MgCo2In (P4/mmm)

This crystal was built from MgCo2Sn (P4/mmm) by replacing Sn by In.

Structure relaxed by PBEsol in the program VASP. Relaxed separately: the machine-learned potential MACE-MPA-0 and mBEEF (VASP).

Computing times, on virtual CPUs of a shared Intel Xeon server
Method | k-points | One run
PBEsol (VASP) | 10×10×13 | not given
mBEEF (VASP) | 10×10×13 | not given
RPA@r2SCAN (VASP) | n/a | not given
MACE-MPA-0 | n/a | under 1 s on 1 CPU
PBEsol+DMFT (w2dynamics) | 20×14×14 | 6.7 min on 8 CPUs
One run is the wall time to compute the 4-atom cell from scratch, at fixed geometry with those k-points, plus any analysis of its bands, orbitals and charges, which differs between methods. The RPA's time for a cell covers about twenty starts of its program, on the primitive cell and several k-meshes, which count as one run. DMFT's k-points and times are for primitive cells, which can have fewer atoms, and one run covers its bands and all the iterations of its loop.

The properties listed below are for a state with no moment on Co. The Fermi velocity is from interpolated bands, which at times puts it 10 to 20% too low. mBEEF is a meta-GGA that was fitted to molecules, solids and adsorption together. The density of states is a broadened average over interpolated bands, and can be 20% or more from the value at the Fermi level itself.

The crystal is tetragonal, P4/mmm (No. 123), with a = 4.245 Å, c = 3.069 Å. Its sites are Mg 1a (0, 0, 0); Co 2e (0, 1/2, 1/2); In 1c (1/2, 1/2, 0).

Property | PBEsol | MACE-MPA-0 | mBEEF
Formation energy (eV/atom) | 0.098 | 0.114 | 0.092
Volume per atom (Å³) | 13.83 | 14.66 | 13.89
Bulk modulus (GPa) | 134 | 104 | n/a
Density of states at E_F (states/eV per atom) | 0.97 | n/a | 0.46
Shear modulus (GPa) | 76 | 50 | n/a
Debye temperature from elasticity (K) | 434 | 356 | n/a
Highest phonon at Γ (cm⁻¹) | 324 | 287 | n/a
Mean Fermi velocity (10⁵ m/s) | 2.5 | n/a | 4.7

It has no band gap in PBEsol, and the states at the Fermi level are mainly Co d. Dynamical mean-field theory (PBEsol+DMFT in w2dynamics; U = 7.3 eV and J = 0.88 eV on Co d) describes the paramagnet at 600 K. Such results depend on U and J. The paramagnet is a Fermi liquid. It has a mass enhancement of 1.7 and no large unscreened d moment.

At 0 K, PBEsol finds no imaginary vibration at the zone centre. In PBEsol it is unstable against its elements. The RPA's numerical error is about 5 meV per atom in a crystal with a clear gap and 15 in one without, or at times three times that, so it doesn't resolve smaller differences. Its formation energies count from magnetic elements whose own energies can be 0.1 to 0.2 eV per atom off. In RPA@r2SCAN (VASP), at the PBEsol geometry and so with some strain energy, this crystal's formation energy from the elements is 0.129 eV/atom.